Crystal record: BiVS2Se2 (P3m1)

The starting structure is that of MoS2 (P6_3/mmc), with Mo replaced by equal parts of Bi and V and half of the S replaced by Se in one ordered arrangement.

PBE+D3(BJ): plane-wave DFT (our DFT code), gave the structure
r2SCAN+rVV10: meta-GGA DFT (our DFT code), at the PBE+D3(BJ) geometry
LDA: plane-wave DFT (VASP), at the PBE+D3(BJ) geometry

Computing times, on virtual CPUs of a shared Intel Xeon (Granite Rapids) server
Method | k-points | One run
PBE+D3(BJ) (our DFT code) | 12×12×3 | 2.3 min on 2 CPUs
LDA (VASP) | 12×12×3 | not given
r2SCAN+rVV10 (our DFT code) | 12×12×3 | 3.6 min on 1 CPU
HSE06 (our DFT code) | 7×7×2 | 6 min on 2 CPUs
One run is the wall time to compute the 6-atom cell from scratch, at fixed geometry with those k-points, plus any analysis of its bands, orbitals and charges, which differs between methods.

A machine-learned potential finds that this structure, once disturbed, distorts and gains at least 124 meV per atom. The density of states is a broadened average over interpolated bands, and can be 20% or more from the value at the Fermi level itself. The formation energy's elemental references include the S8 molecule. Bulk BiVS2Se2 was computed with parallel spins. At its relaxed geometry under PBE+D3(BJ), the lower of two antiparallel starts ends within 15 meV per magnetic atom, so the true order is left open.

The crystal is trigonal (P3m1). Its primitive cell in POSCAR format:
BiVS2Se2
1.0
3.4274 0 0
-1.7137 2.9682 0
0 0 12.696
S V Se Bi
2 1 2 1
Direct
0.6667 0.3333 0.3615
0 0 0.9052
0 0 0.2555
0 0 0.586
0.6667 0.3333 0.1287
0.6667 0.3333 0.763

Property | Method and value
Formation energy (eV/atom) | PBE+D3(BJ) gives −0.307
Spin moment per atom (μB) | PBE+D3(BJ) gives 0.14, r2SCAN+rVV10 gives 0.16, LDA gives 0.11
Volume per atom (Å³) | PBE+D3(BJ) gives 21.53
Density of states at E_F (states/eV per atom) | PBE+D3(BJ) gives 0.55, r2SCAN+rVV10 gives 0.38, LDA gives 0.68

It has no band gap in PBE+D3(BJ), and the states at the Fermi level are mainly V d and Se p.